Relaxed structures: SrRu2P2

In SrRu2P2, one Ru atom in 10 was replaced by Cu, Pd or Ir. All runs used one cell of 25 atoms, in which the atoms and the lattice relaxed.

SrRu2P2 (I4/mmm), relaxed in r2SCAN:
{"group": "I4/mmm", "cell": {"a": 4.032, "c": 11.321}, "sites": [["P", "4e", 0, 0, 0.3497], ["Ru", "4d", 0, 0.5, 0.25], ["Sr", "2a", 0, 0, 0]]}

SrRu2P2 (I4/mmm), relaxed in r2SCAN+rVV10:
{"group": "I4/mmm", "cell": {"a": 4.025, "c": 11.182}, "sites": [["P", "4e", 0, 0, 0.351], ["Ru", "4d", 0, 0.5, 0.25], ["Sr", "2a", 0, 0, 0]]}

SrRu2P2 (I4/mmm), relaxed in HSE06:
{"group": "I4/mmm", "cell": {"a": 4.026, "c": 11.186}, "sites": [["P", "4e", 0, 0, 0.3486], ["Ru", "4d", 0, 0.5, 0.25], ["Sr", "2a", 0, 0, 0]]}

Cu substituting for Ru in SrRu2P2 (I4/mmm), 1 in 10, relaxed in r2SCAN:
{"group": "I-4", "cell": {"a": 8.889, "c": 11.711}, "sites": [["Cu", "2d", 0, 0.5, 0.75], ["P", "4e", 0, 0, 0.3487], ["P", "8g", 0.0999, 0.7071, 0.856], ["P", "8g", 0.1063, 0.6979, 0.151], ["Ru", "2c", 0, 0.5, 0.25], ["Ru", "8g", 0.0961, 0.1971, 0.246], ["Ru", "8g", 0.1, 0.2085, 0.7485], ["Sr", "2a", 0, 0, 0], ["Sr", "8g", 0.1001, 0.7009, 0.5]]}

Cu substituting for Ru in SrRu2P2 (I4/mmm), 1 in 10, relaxed in PBEsol:
{"group": "I-4", "cell": {"a": 8.861, "c": 11.371}, "sites": [["Cu", "2d", 0, 0.5, 0.75], ["P", "4e", 0, 0, 0.3512], ["P", "8g", 0.0997, 0.706, 0.8597], ["P", "8g", 0.1064, 0.6983, 0.1482], ["Ru", "2c", 0, 0.5, 0.25], ["Ru", "8g", 0.0966, 0.1972, 0.2454], ["Ru", "8g", 0.0997, 0.2086, 0.7487], ["Sr", "2a", 0, 0, 0], ["Sr", "8g", 0.0996, 0.7013, 0.4998]]}

Cu substituting for Ru in SrRu2P2 (I4/mmm), 1 in 10, relaxed in r2SCAN+rVV10:
{"group": "I-4", "cell": {"a": 8.87, "c": 11.596}, "sites": [["Cu", "2d", 0, 0.5, 0.75], ["P", "4e", 0, 0, 0.3496], ["P", "8g", 0.0997, 0.7067, 0.8573], ["P", "8g", 0.1065, 0.6979, 0.15], ["Ru", "2c", 0, 0.5, 0.25], ["Ru", "8g", 0.0961, 0.1971, 0.2457], ["Ru", "8g", 0.0999, 0.2086, 0.7485], ["Sr", "2a", 0, 0, 0], ["Sr", "8g", 0.0998, 0.7009, 0.4999]]}

Cu substituting for Ru in SrRu2P2 (I4/mmm), 1 in 10, relaxed in HSE06:
{"group": "I-4", "cell": {"a": 8.861, "c": 11.653}, "sites": [["Cu", "2d", 0, 0.5, 0.75], ["P", "4e", 0, 0, 0.3477], ["P", "8g", 0.1007, 0.7094, 0.8556], ["P", "8g", 0.1069, 0.6975, 0.1518], ["Ru", "2c", 0, 0.5, 0.25], ["Ru", "8g", 0.0953, 0.1972, 0.246], ["Ru", "8g", 0.1001, 0.2088, 0.7486], ["Sr", "2a", 0, 0, 0], ["Sr", "8g", 0.1002, 0.7009, 0.4999]]}

Pd substituting for Ru in SrRu2P2 (I4/mmm), 1 in 10, relaxed in r2SCAN:
{"group": "I-4", "cell": {"a": 8.97, "c": 11.54}, "sites": [["P", "4e", 0, 0, 0.3504], ["P", "8g", 0.1026, 0.6987, 0.1504], ["P", "8g", 0.1031, 0.7099, 0.8534], ["Pd", "2d", 0, 0.5, 0.75], ["Ru", "2c", 0, 0.5, 0.25], ["Ru", "8g", 0.0967, 0.199, 0.2495], ["Ru", "8g", 0.1003, 0.2038, 0.7492], ["Sr", "2a", 0, 0, 0], ["Sr", "8g", 0.1002, 0.6999, 0.5006]]}

Pd substituting for Ru in SrRu2P2 (I4/mmm), 1 in 10, relaxed in PBEsol:
{"group": "I-4", "cell": {"a": 8.942, "c": 11.191}, "sites": [["P", "4e", 0, 0, 0.3534], ["P", "8g", 0.1027, 0.6989, 0.1473], ["P", "8g", 0.1029, 0.7092, 0.857], ["Pd", "2d", 0, 0.5, 0.75], ["Ru", "2c", 0, 0.5, 0.25], ["Ru", "8g", 0.0969, 0.199, 0.2492], ["Ru", "8g", 0.1001, 0.2039, 0.7492], ["Sr", "2a", 0, 0, 0], ["Sr", "8g", 0.1001, 0.7, 0.5004]]}

Pd substituting for Ru in SrRu2P2 (I4/mmm), 1 in 10, relaxed in r2SCAN+rVV10:
{"group": "I-4", "cell": {"a": 8.953, "c": 11.409}, "sites": [["P", "4e", 0, 0, 0.3515], ["P", "8g", 0.1026, 0.6987, 0.1492], ["P", "8g", 0.1031, 0.7098, 0.8548], ["Pd", "2d", 0, 0.5, 0.75], ["Ru", "2c", 0, 0.5, 0.25], ["Ru", "8g", 0.0968, 0.199, 0.2495], ["Ru", "8g", 0.1003, 0.2038, 0.7492], ["Sr", "2a", 0, 0, 0], ["Sr", "8g", 0.1001, 0.6998, 0.5007]]}

Pd substituting for Ru in SrRu2P2 (I4/mmm), 1 in 10, relaxed in HSE06:
{"group": "I-4", "cell": {"a": 8.943, "c": 11.458}, "sites": [["P", "4e", 0, 0, 0.3493], ["P", "8g", 0.1028, 0.6985, 0.1512], ["P", "8g", 0.1034, 0.7106, 0.8526], ["Pd", "2d", 0, 0.5, 0.75], ["Ru", "2c", 0, 0.5, 0.25], ["Ru", "8g", 0.0965, 0.199, 0.2495], ["Ru", "8g", 0.1002, 0.204, 0.7493], ["Sr", "2a", 0, 0, 0], ["Sr", "8g", 0.1003, 0.7, 0.5006]]}

Ir substituting for Ru in SrRu2P2 (I4/mmm), 1 in 10, relaxed in r2SCAN:
{"group": "I-4", "cell": {"a": 8.996, "c": 11.41}, "sites": [["Ir", "2d", 0, 0.5, 0.75], ["P", "4e", 0, 0, 0.35], ["P", "8g", 0.1007, 0.6997, 0.1504], ["P", "8g", 0.1011, 0.7032, 0.851], ["Ru", "2c", 0, 0.5, 0.25], ["Ru", "8g", 0.0987, 0.1996, 0.25], ["Ru", "8g", 0.1, 0.2013, 0.7497], ["Sr", "2a", 0, 0, 0], ["Sr", "8g", 0.0998, 0.6998, 0.5004]]}

Ir substituting for Ru in SrRu2P2 (I4/mmm), 1 in 10, relaxed in PBEsol:
{"group": "I-4", "cell": {"a": 8.971, "c": 11.056}, "sites": [["Ir", "2d", 0, 0.5, 0.75], ["P", "4e", 0, 0, 0.3535], ["P", "8g", 0.1007, 0.6998, 0.1471], ["P", "8g", 0.1011, 0.7032, 0.8547], ["Ru", "2c", 0, 0.5, 0.25], ["Ru", "8g", 0.0988, 0.1996, 0.25], ["Ru", "8g", 0.1, 0.2013, 0.7496], ["Sr", "2a", 0, 0, 0], ["Sr", "8g", 0.0999, 0.6999, 0.5002]]}

Ir substituting for Ru in SrRu2P2 (I4/mmm), 1 in 10, relaxed in r2SCAN+rVV10:
{"group": "I-4", "cell": {"a": 8.981, "c": 11.273}, "sites": [["Ir", "2d", 0, 0.5, 0.75], ["P", "4e", 0, 0, 0.3513], ["P", "8g", 0.1007, 0.6997, 0.1492], ["P", "8g", 0.1011, 0.7032, 0.8523], ["Ru", "2c", 0, 0.5, 0.25], ["Ru", "8g", 0.0987, 0.1996, 0.25], ["Ru", "8g", 0.1, 0.2013, 0.7497], ["Sr", "2a", 0, 0, 0], ["Sr", "8g", 0.0998, 0.6998, 0.5003]]}

Ir substituting for Ru in SrRu2P2 (I4/mmm), 1 in 10, relaxed in HSE06:
{"group": "I-4", "cell": {"a": 8.978, "c": 11.297}, "sites": [["Ir", "2d", 0, 0.5, 0.75], ["P", "4e", 0, 0, 0.3491], ["P", "8g", 0.1007, 0.6997, 0.1515], ["P", "8g", 0.1013, 0.7035, 0.8502], ["Ru", "2c", 0, 0.5, 0.25], ["Ru", "8g", 0.0987, 0.1996, 0.2501], ["Ru", "8g", 0.1, 0.2014, 0.7497], ["Sr", "2a", 0, 0, 0], ["Sr", "8g", 0.0999, 0.6999, 0.5002]]}
